Relaxed structures: SrIn2SnO6

Biaxial strain was applied to SrIn2SnO6 in the (0001) plane. Positive strain is tensile. Indices refer to the conventional cell of the ordered crystal (R-3). The atoms and the rest of the lattice relaxed, so that the only stress is the imposed one.

SrIn2SnO6 (R-3), relaxed in PBEsol (VASP):
{"group": "R-3", "cell": {"a": 5.536, "c": 17.578}, "sites": [["In", "6c", 0, 0, 0.1859], ["O", "18f", 0.0028, 0.3614, 0.7705], ["Sn", "3b", 0, 0, 0.5], ["Sr", "3a", 0, 0, 0]]}

SrIn2SnO6 (R-3), -0.5% biaxial strain in the (0001) plane, relaxed in HSE06 (VASP):
{"group": "R-3", "cell": {"a": 5.502, "c": 17.704}, "sites": [["In", "6c", 0, 0, 0.1857], ["O", "18f", 0.0017, 0.3607, 0.7715], ["Sn", "3b", 0, 0, 0.5], ["Sr", "3a", 0, 0, 0]]}

SrIn2SnO6 (R-3), -0.5% biaxial strain in the (0001) plane, relaxed in PBEsol (VASP):
{"group": "R-3", "cell": {"a": 5.508, "c": 17.638}, "sites": [["In", "6c", 0, 0, 0.1858], ["O", "18f", 0.0029, 0.3617, 0.7704], ["Sn", "3b", 0, 0, 0.5], ["Sr", "3a", 0, 0, 0]]}

SrIn2SnO6 (R-3), -0.5% biaxial strain in the (0001) plane, relaxed in r2SCAN (VASP):
{"group": "R-3", "cell": {"a": 5.516, "c": 17.706}, "sites": [["In", "6c", 0, 0, 0.1859], ["O", "18f", 0.0019, 0.6408, 0.7711], ["Sn", "3b", 0, 0, 0.5], ["Sr", "3a", 0, 0, 0]]}

SrIn2SnO6 (R-3), +0.5% biaxial strain in the (0001) plane, relaxed in HSE06 (VASP):
{"group": "R-3", "cell": {"a": 5.557, "c": 17.589}, "sites": [["In", "6c", 0, 0, 0.1859], ["O", "18f", 0.0015, 0.3599, 0.7718], ["Sn", "3b", 0, 0, 0.5], ["Sr", "3a", 0, 0, 0]]}

SrIn2SnO6 (R-3), +0.5% biaxial strain in the (0001) plane, relaxed in PBEsol (VASP):
{"group": "R-3", "cell": {"a": 5.563, "c": 17.518}, "sites": [["In", "6c", 0, 0, 0.1861], ["O", "18f", 0.0027, 0.6417, 0.7707], ["Sn", "3b", 0, 0, 0.5], ["Sr", "3a", 0, 0, 0]]}

SrIn2SnO6 (R-3), +0.5% biaxial strain in the (0001) plane, relaxed in r2SCAN (VASP):
{"group": "R-3", "cell": {"a": 5.572, "c": 17.586}, "sites": [["In", "6c", 0, 0, 0.1862], ["O", "18f", 0.0017, 0.6413, 0.7714], ["Sn", "3b", 0, 0, 0.5], ["Sr", "3a", 0, 0, 0]]}

SrIn2SnO6 (R-3), +1% biaxial strain in the (0001) plane, relaxed in HSE06 (VASP):
{"group": "R-3", "cell": {"a": 5.585, "c": 17.534}, "sites": [["In", "6c", 0, 0, 0.1861], ["O", "18f", 0.0014, 0.6418, 0.7719], ["Sn", "3b", 0, 0, 0.5], ["Sr", "3a", 0, 0, 0]]}

SrIn2SnO6 (R-3), +1% biaxial strain in the (0001) plane, relaxed in PBEsol (VASP):
{"group": "R-3", "cell": {"a": 5.591, "c": 17.461}, "sites": [["In", "6c", 0, 0, 0.1862], ["O", "18f", 0.0026, 0.6419, 0.7708], ["Sn", "3b", 0, 0, 0.5], ["Sr", "3a", 0, 0, 0]]}

SrIn2SnO6 (R-3), +1% biaxial strain in the (0001) plane, relaxed in r2SCAN (VASP):
{"group": "R-3", "cell": {"a": 5.599, "c": 17.528}, "sites": [["In", "6c", 0, 0, 0.1863], ["O", "18f", 0.0016, 0.36, 0.7715], ["Sn", "3b", 0, 0, 0.5], ["Sr", "3a", 0, 0, 0]]}

SrIn2SnO6 (R-3), +1% biaxial strain in the (0001) plane, other dimensions held, relaxed in HSE06 (VASP):
{"group": "R-3", "cell": {"a": 5.585, "c": 17.646}, "sites": [["In", "6c", 0, 0, 0.1856], ["O", "18f", 0.0014, 0.6419, 0.7722], ["Sn", "3b", 0, 0, 0.5], ["Sr", "3a", 0, 0, 0]]}

SrIn2SnO6 (R-3), +1% biaxial strain in the (0001) plane, other dimensions held, relaxed in PBEsol (VASP):
{"group": "R-3", "cell": {"a": 5.591, "c": 17.578}, "sites": [["In", "6c", 0, 0, 0.1858], ["O", "18f", 0.0028, 0.642, 0.7711], ["Sn", "3b", 0, 0, 0.5], ["Sr", "3a", 0, 0, 0]]}

SrIn2SnO6 (R-3), +1% biaxial strain in the (0001) plane, other dimensions held, relaxed in r2SCAN (VASP):
{"group": "R-3", "cell": {"a": 5.599, "c": 17.648}, "sites": [["In", "6c", 0, 0, 0.1859], ["O", "18f", 0.0017, 0.3601, 0.7718], ["Sn", "3b", 0, 0, 0.5], ["Sr", "3a", 0, 0, 0]]}
